Relaxed structures: C4H9NO2Se

A uniaxial stress strained C4H9NO2Se along [010]. Positive strain is tensile. The atoms and the rest of the lattice relaxed, so that the only stress is the imposed one.

C4H9NO2Se (P-1), -1% uniaxial strain along [010], relaxed in r2SCAN+D3(BJ):
{"group": "P-1", "cell": {"a": 5.191, "b": 5.409, "c": 11.502, "alpha": 102.9, "beta": 91.93, "gamma": 106.82}, "sites": [["C", "2i", 0.1184, 0.6474, 0.6277], ["C", "2i", 0.1448, 0.4011, 0.6653], ["C", "2i", 0.1718, 0.2473, 0.8599], ["C", "2i", 0.2373, 0.4771, 0.7995], ["H", "2i", 0.0494, 0.7555, 0.3559], ["H", "2i", 0.1443, 0.6252, 0.8441], ["H", "2i", 0.2245, 0.0763, 0.8097], ["H", "2i", 0.2794, 0.3084, 0.9494], ["H", "2i", 0.2905, 0.2765, 0.5049], ["H", "2i", 0.3114, 0.0118, 0.2365], ["H", "2i", 0.3399, 0.1082, 0.6049], ["H", "2i", 0.4563, 0.5745, 0.8122], ["H", "2i", 0.4631, 0.57, 0.3834], ["N", "2i", 0.3432, 0.2983, 0.5949], ["O", "2i", 0.1105, 0.318, 0.3729], ["O", "2i", 0.3332, 0.802, 0.6054], ["Se", "2i", 0.2085, 0.8743, 0.1112]]}

C4H9NO2Se (P-1), -1% uniaxial strain along [010], relaxed in rVV10:
{"group": "P-1", "cell": {"a": 5.218, "b": 5.465, "c": 11.531, "alpha": 103.18, "beta": 91.8, "gamma": 106.93}, "sites": [["C", "2i", 0.1149, 0.6467, 0.6299], ["C", "2i", 0.1432, 0.402, 0.6674], ["C", "2i", 0.1716, 0.2477, 0.8623], ["C", "2i", 0.2356, 0.4767, 0.8023], ["H", "2i", 0.0514, 0.7548, 0.3536], ["H", "2i", 0.1417, 0.6236, 0.8477], ["H", "2i", 0.2253, 0.0777, 0.8117], ["H", "2i", 0.2777, 0.3093, 0.9526], ["H", "2i", 0.2877, 0.2768, 0.5048], ["H", "2i", 0.3142, 0.0158, 0.2363], ["H", "2i", 0.3374, 0.1089, 0.6054], ["H", "2i", 0.4551, 0.5753, 0.8152], ["H", "2i", 0.4625, 0.57, 0.3829], ["N", "2i", 0.3417, 0.2988, 0.5954], ["O", "2i", 0.1171, 0.3222, 0.3719], ["O", "2i", 0.3299, 0.8038, 0.6078], ["Se", "2i", 0.213, 0.8785, 0.1087]]}

C4H9NO2Se (P-1), -0.5% uniaxial strain along [010], relaxed in r2SCAN+D3(BJ):
{"group": "P-1", "cell": {"a": 5.188, "b": 5.436, "c": 11.483, "alpha": 102.91, "beta": 91.87, "gamma": 106.98}, "sites": [["C", "2i", 0.1184, 0.647, 0.6278], ["C", "2i", 0.1445, 0.4016, 0.6653], ["C", "2i", 0.1716, 0.2477, 0.8598], ["C", "2i", 0.2374, 0.477, 0.7997], ["H", "2i", 0.0504, 0.7541, 0.3558], ["H", "2i", 0.1446, 0.6242, 0.8445], ["H", "2i", 0.2242, 0.0778, 0.8095], ["H", "2i", 0.2793, 0.3083, 0.9495], ["H", "2i", 0.2894, 0.2762, 0.5045], ["H", "2i", 0.3122, 0.0124, 0.2366], ["H", "2i", 0.3387, 0.1096, 0.605], ["H", "2i", 0.4567, 0.5743, 0.8123], ["H", "2i", 0.4633, 0.5706, 0.3837], ["N", "2i", 0.3423, 0.2985, 0.5946], ["O", "2i", 0.1111, 0.3196, 0.3727], ["O", "2i", 0.3331, 0.8021, 0.6056], ["Se", "2i", 0.2094, 0.8744, 0.1112]]}

C4H9NO2Se (P-1), -0.5% uniaxial strain along [010], relaxed in rVV10:
{"group": "P-1", "cell": {"a": 5.214, "b": 5.492, "c": 11.514, "alpha": 103.19, "beta": 91.68, "gamma": 107.07}, "sites": [["C", "2i", 0.1148, 0.6461, 0.6299], ["C", "2i", 0.1428, 0.4026, 0.6675], ["C", "2i", 0.1717, 0.2482, 0.8623], ["C", "2i", 0.2359, 0.4769, 0.8025], ["H", "2i", 0.0525, 0.7533, 0.3534], ["H", "2i", 0.1421, 0.6229, 0.8481], ["H", "2i", 0.2256, 0.0792, 0.8115], ["H", "2i", 0.2779, 0.3093, 0.9527], ["H", "2i", 0.2864, 0.2763, 0.5044], ["H", "2i", 0.3147, 0.0164, 0.2364], ["H", "2i", 0.3358, 0.1099, 0.6055], ["H", "2i", 0.4557, 0.5755, 0.8154], ["H", "2i", 0.4631, 0.5711, 0.3832], ["N", "2i", 0.3405, 0.2986, 0.5952], ["O", "2i", 0.1178, 0.3238, 0.3717], ["O", "2i", 0.3297, 0.8038, 0.608], ["Se", "2i", 0.2136, 0.8789, 0.1088]]}

C4H9NO2Se (P-1), +0.5% uniaxial strain along [010], relaxed in r2SCAN+D3(BJ):
{"group": "P-1", "cell": {"a": 5.182, "b": 5.491, "c": 11.444, "alpha": 102.94, "beta": 91.75, "gamma": 107.23}, "sites": [["C", "2i", 0.1181, 0.6465, 0.6279], ["C", "2i", 0.1436, 0.4026, 0.6652], ["C", "2i", 0.1703, 0.2484, 0.8597], ["C", "2i", 0.2361, 0.4767, 0.7999], ["H", "2i", 0.0526, 0.7513, 0.3556], ["H", "2i", 0.1428, 0.6216, 0.8452], ["H", "2i", 0.2238, 0.081, 0.8089], ["H", "2i", 0.2786, 0.3082, 0.9495], ["H", "2i", 0.288, 0.2764, 0.5038], ["H", "2i", 0.3145, 0.0136, 0.237], ["H", "2i", 0.337, 0.1129, 0.6052], ["H", "2i", 0.4559, 0.5744, 0.8123], ["H", "2i", 0.4631, 0.5716, 0.3843], ["N", "2i", 0.3413, 0.2992, 0.5943], ["O", "2i", 0.1127, 0.3226, 0.3724], ["O", "2i", 0.3323, 0.802, 0.6058], ["Se", "2i", 0.2119, 0.8751, 0.1114]]}

C4H9NO2Se (P-1), +0.5% uniaxial strain along [010], relaxed in rVV10:
{"group": "P-1", "cell": {"a": 5.2, "b": 5.547, "c": 11.479, "alpha": 103.22, "beta": 91.49, "gamma": 107.36}, "sites": [["C", "2i", 0.1145, 0.6455, 0.6301], ["C", "2i", 0.1418, 0.4036, 0.6676], ["C", "2i", 0.1714, 0.2494, 0.8624], ["C", "2i", 0.2357, 0.477, 0.8028], ["H", "2i", 0.055, 0.7505, 0.3533], ["H", "2i", 0.1413, 0.6207, 0.849], ["H", "2i", 0.226, 0.0828, 0.811], ["H", "2i", 0.2778, 0.3095, 0.953], ["H", "2i", 0.2845, 0.2757, 0.5037], ["H", "2i", 0.3164, 0.0181, 0.2368], ["H", "2i", 0.3332, 0.1122, 0.6056], ["H", "2i", 0.4563, 0.5762, 0.8157], ["H", "2i", 0.4633, 0.5727, 0.3838], ["N", "2i", 0.3388, 0.2986, 0.5948], ["O", "2i", 0.1196, 0.3268, 0.3714], ["O", "2i", 0.3295, 0.8041, 0.6083], ["Se", "2i", 0.2157, 0.88, 0.1088]]}

C4H9NO2Se (P-1), +1% uniaxial strain along [010], relaxed in r2SCAN+D3(BJ):
{"group": "P-1", "cell": {"a": 5.181, "b": 5.518, "c": 11.427, "alpha": 102.88, "beta": 91.68, "gamma": 107.43}, "sites": [["C", "2i", 0.1181, 0.6458, 0.6279], ["C", "2i", 0.1434, 0.4029, 0.6652], ["C", "2i", 0.1709, 0.2491, 0.8598], ["C", "2i", 0.237, 0.4767, 0.8], ["H", "2i", 0.0535, 0.7502, 0.3556], ["H", "2i", 0.1441, 0.6207, 0.8456], ["H", "2i", 0.2242, 0.0827, 0.8087], ["H", "2i", 0.2792, 0.3082, 0.9497], ["H", "2i", 0.2865, 0.2761, 0.5034], ["H", "2i", 0.3145, 0.0133, 0.2369], ["H", "2i", 0.3352, 0.1138, 0.6053], ["H", "2i", 0.4572, 0.5742, 0.8125], ["H", "2i", 0.4638, 0.5724, 0.3847], ["N", "2i", 0.3399, 0.299, 0.5941], ["O", "2i", 0.1132, 0.3243, 0.3722], ["O", "2i", 0.3323, 0.8019, 0.6057], ["Se", "2i", 0.2119, 0.8745, 0.1112]]}

C4H9NO2Se (P-1), +1% uniaxial strain along [010], relaxed in rVV10:
{"group": "P-1", "cell": {"a": 5.199, "b": 5.575, "c": 11.467, "alpha": 103.26, "beta": 91.42, "gamma": 107.5}, "sites": [["C", "2i", 0.1144, 0.6448, 0.6303], ["C", "2i", 0.1418, 0.404, 0.6678], ["C", "2i", 0.1719, 0.2499, 0.8624], ["C", "2i", 0.2364, 0.4772, 0.8031], ["H", "2i", 0.0557, 0.749, 0.353], ["H", "2i", 0.1422, 0.6201, 0.8495], ["H", "2i", 0.2264, 0.0843, 0.8108], ["H", "2i", 0.2783, 0.3096, 0.953], ["H", "2i", 0.2836, 0.2756, 0.5034], ["H", "2i", 0.3166, 0.0188, 0.237], ["H", "2i", 0.3321, 0.1136, 0.6056], ["H", "2i", 0.4572, 0.5763, 0.8159], ["H", "2i", 0.4633, 0.5732, 0.3841], ["N", "2i", 0.3382, 0.2989, 0.5946], ["O", "2i", 0.1201, 0.3283, 0.3709], ["O", "2i", 0.3292, 0.8037, 0.6087], ["Se", "2i", 0.2158, 0.8804, 0.109]]}

C4H9NO2Se (P-1), +1% uniaxial strain along [010], other dimensions held, relaxed in r2SCAN+D3(BJ):
{"group": "P-1", "cell": {"a": 5.191, "b": 5.518, "c": 11.476, "alpha": 103.07, "beta": 91.69, "gamma": 107.34}, "sites": [["C", "2i", 0.1192, 0.6459, 0.6278], ["C", "2i", 0.1449, 0.4032, 0.665], ["C", "2i", 0.1755, 0.2489, 0.8582], ["C", "2i", 0.2394, 0.477, 0.7992], ["H", "2i", 0.0514, 0.75, 0.3558], ["H", "2i", 0.1464, 0.6207, 0.8451], ["H", "2i", 0.2267, 0.0821, 0.806], ["H", "2i", 0.286, 0.3073, 0.9472], ["H", "2i", 0.2862, 0.2753, 0.5033], ["H", "2i", 0.3121, 0.0085, 0.2359], ["H", "2i", 0.3361, 0.1137, 0.6048], ["H", "2i", 0.4589, 0.5749, 0.8114], ["H", "2i", 0.4638, 0.5728, 0.3855], ["N", "2i", 0.3404, 0.2986, 0.5936], ["O", "2i", 0.112, 0.3253, 0.3733], ["O", "2i", 0.3333, 0.8026, 0.6067], ["Se", "2i", 0.2046, 0.8746, 0.1105]]}

C4H9NO2Se (P-1), +1% uniaxial strain along [010], other dimensions held, relaxed in rVV10:
{"group": "P-1", "cell": {"a": 5.215, "b": 5.575, "c": 11.495, "alpha": 103.37, "beta": 91.22, "gamma": 107.42}, "sites": [["C", "2i", 0.1148, 0.6453, 0.63], ["C", "2i", 0.1421, 0.4045, 0.6675], ["C", "2i", 0.1755, 0.2506, 0.8613], ["C", "2i", 0.2359, 0.4778, 0.8024], ["H", "2i", 0.0545, 0.7486, 0.3529], ["H", "2i", 0.1398, 0.6191, 0.849], ["H", "2i", 0.2318, 0.0864, 0.8092], ["H", "2i", 0.2827, 0.311, 0.9514], ["H", "2i", 0.2838, 0.2753, 0.5034], ["H", "2i", 0.3128, 0.0148, 0.2362], ["H", "2i", 0.3323, 0.1135, 0.6054], ["H", "2i", 0.4554, 0.5789, 0.8147], ["H", "2i", 0.4641, 0.5735, 0.3847], ["N", "2i", 0.3382, 0.2987, 0.5944], ["O", "2i", 0.1197, 0.3298, 0.3727], ["O", "2i", 0.3295, 0.8052, 0.6097], ["Se", "2i", 0.2095, 0.8828, 0.1082]]}
